Relaxed structures: TiPt3SSe7

Hydrostatic pressure was applied to TiPt3SSe7. The atoms and the lattice relaxed at each pressure.

TiPt3SSe7 (Pm), at 1 GPa, relaxed in r2SCAN+D3(BJ) (VASP):
{"group": "Pm", "cell": {"a": 6.242, "b": 3.648, "c": 10.918, "beta": 90.31}, "sites": [["Pt", "1a", 0.001, 0, 0.9953], ["Pt", "1a", 0.0201, 0, 0.5073], ["Pt", "1b", 0.5014, 0.5, 0.9993], ["S", "1b", 0.1651, 0.5, 0.6347], ["Se", "1a", 0.3381, 0, 0.8746], ["Se", "1a", 0.3407, 0, 0.357], ["Se", "1a", 0.6708, 0, 0.6252], ["Se", "1a", 0.6718, 0, 0.1221], ["Se", "1b", 0.1633, 0.5, 0.1197], ["Se", "1b", 0.8316, 0.5, 0.8733], ["Se", "1b", 0.8412, 0.5, 0.3888], ["Ti", "1b", 0.4549, 0.5, 0.5027]]}

TiPt3SSe7 (Pm), at 1 GPa, relaxed in PBE+D3(BJ) (VASP):
{"group": "Pm", "cell": {"a": 6.275, "b": 3.66, "c": 10.273, "beta": 90.08}, "sites": [["Pt", "1a", 0.0005, 0, 0.9931], ["Pt", "1a", 0.0261, 0, 0.5092], ["Pt", "1b", 0.5013, 0.5, 0.0006], ["S", "1b", 0.167, 0.5, 0.6453], ["Se", "1a", 0.3413, 0, 0.8667], ["Se", "1a", 0.3465, 0, 0.3455], ["Se", "1a", 0.6666, 0, 0.6308], ["Se", "1a", 0.6731, 0, 0.1309], ["Se", "1b", 0.1594, 0.5, 0.1258], ["Se", "1b", 0.8296, 0.5, 0.8651], ["Se", "1b", 0.8389, 0.5, 0.3853], ["Ti", "1b", 0.4497, 0.5, 0.5018]]}

TiPt3SSe7 (Pm), at 2 GPa, relaxed in r2SCAN+D3(BJ) (VASP):
{"group": "Pm", "cell": {"a": 6.237, "b": 3.642, "c": 10.679, "beta": 90.26}, "sites": [["Pt", "1a", 0.0009, 0, 0.9949], ["Pt", "1a", 0.0207, 0, 0.5075], ["Pt", "1b", 0.5014, 0.5, 0.9998], ["S", "1b", 0.1654, 0.5, 0.6375], ["Se", "1a", 0.3388, 0, 0.8722], ["Se", "1a", 0.3416, 0, 0.3539], ["Se", "1a", 0.67, 0, 0.6273], ["Se", "1a", 0.6724, 0, 0.125], ["Se", "1b", 0.1623, 0.5, 0.1219], ["Se", "1b", 0.8311, 0.5, 0.8708], ["Se", "1b", 0.8406, 0.5, 0.3867], ["Ti", "1b", 0.4548, 0.5, 0.5025]]}

TiPt3SSe7 (Pm), at 2 GPa, relaxed in PBE+D3(BJ) (VASP):
{"group": "Pm", "cell": {"a": 6.261, "b": 3.651, "c": 10.153, "beta": 90.08}, "sites": [["Pt", "1a", 0.0006, 0, 0.9928], ["Pt", "1a", 0.0266, 0, 0.5095], ["Pt", "1b", 0.5014, 0.5, 0.0007], ["S", "1b", 0.1671, 0.5, 0.6472], ["Se", "1a", 0.3418, 0, 0.8651], ["Se", "1a", 0.347, 0, 0.3438], ["Se", "1a", 0.6659, 0, 0.6319], ["Se", "1a", 0.6737, 0, 0.1327], ["Se", "1b", 0.1591, 0.5, 0.127], ["Se", "1b", 0.8294, 0.5, 0.8635], ["Se", "1b", 0.8383, 0.5, 0.3842], ["Ti", "1b", 0.4491, 0.5, 0.5017]]}

TiPt3SSe7 (Pm), at 3 GPa, relaxed in r2SCAN+D3(BJ) (VASP):
{"group": "Pm", "cell": {"a": 6.23, "b": 3.636, "c": 10.493, "beta": 90.22}, "sites": [["Pt", "1a", 0.0008, 0, 0.9946], ["Pt", "1a", 0.0213, 0, 0.5077], ["Pt", "1b", 0.5014, 0.5, 0.0002], ["S", "1b", 0.1657, 0.5, 0.6399], ["Se", "1a", 0.3395, 0, 0.8702], ["Se", "1a", 0.3423, 0, 0.3514], ["Se", "1a", 0.6693, 0, 0.6288], ["Se", "1a", 0.6728, 0, 0.1274], ["Se", "1b", 0.1615, 0.5, 0.1236], ["Se", "1b", 0.8308, 0.5, 0.8688], ["Se", "1b", 0.8401, 0.5, 0.3851], ["Ti", "1b", 0.4545, 0.5, 0.5022]]}

TiPt3SSe7 (Pm), at 3 GPa, relaxed in PBE+D3(BJ) (VASP):
{"group": "Pm", "cell": {"a": 6.247, "b": 3.642, "c": 10.054, "beta": 90.09}, "sites": [["Pt", "1a", 0.0007, 0, 0.9924], ["Pt", "1a", 0.0271, 0, 0.5096], ["Pt", "1b", 0.5016, 0.5, 0.0009], ["S", "1b", 0.167, 0.5, 0.6488], ["Se", "1a", 0.3423, 0, 0.8637], ["Se", "1a", 0.3476, 0, 0.3425], ["Se", "1a", 0.6654, 0, 0.6328], ["Se", "1a", 0.6742, 0, 0.1342], ["Se", "1b", 0.1587, 0.5, 0.1281], ["Se", "1b", 0.8293, 0.5, 0.8621], ["Se", "1b", 0.8376, 0.5, 0.3832], ["Ti", "1b", 0.4485, 0.5, 0.5017]]}

TiPt3SSe7 (Pm), at 4 GPa, relaxed in r2SCAN+D3(BJ) (VASP):
{"group": "Pm", "cell": {"a": 6.222, "b": 3.63, "c": 10.345, "beta": 90.18}, "sites": [["Pt", "1a", 0.0007, 0, 0.9942], ["Pt", "1a", 0.022, 0, 0.508], ["Pt", "1b", 0.5014, 0.5, 0.0004], ["S", "1b", 0.166, 0.5, 0.642], ["Se", "1a", 0.34, 0, 0.8685], ["Se", "1a", 0.3431, 0, 0.3492], ["Se", "1a", 0.6686, 0, 0.6301], ["Se", "1a", 0.6731, 0, 0.1294], ["Se", "1b", 0.1608, 0.5, 0.125], ["Se", "1b", 0.8304, 0.5, 0.8671], ["Se", "1b", 0.8397, 0.5, 0.3839], ["Ti", "1b", 0.4542, 0.5, 0.502]]}

TiPt3SSe7 (Pm), at 4 GPa, relaxed in PBE+D3(BJ) (VASP):
{"group": "Pm", "cell": {"a": 6.233, "b": 3.634, "c": 9.973, "beta": 90.11}, "sites": [["Pt", "1a", 0.0007, 0, 0.9922], ["Pt", "1a", 0.0277, 0, 0.5098], ["Pt", "1b", 0.5017, 0.5, 0.0011], ["S", "1b", 0.1672, 0.5, 0.6503], ["Se", "1a", 0.3424, 0, 0.8626], ["Se", "1a", 0.3478, 0, 0.3413], ["Se", "1a", 0.6651, 0, 0.6334], ["Se", "1a", 0.6747, 0, 0.1355], ["Se", "1b", 0.1584, 0.5, 0.129], ["Se", "1b", 0.8291, 0.5, 0.8609], ["Se", "1b", 0.8372, 0.5, 0.3824], ["Ti", "1b", 0.4481, 0.5, 0.5015]]}
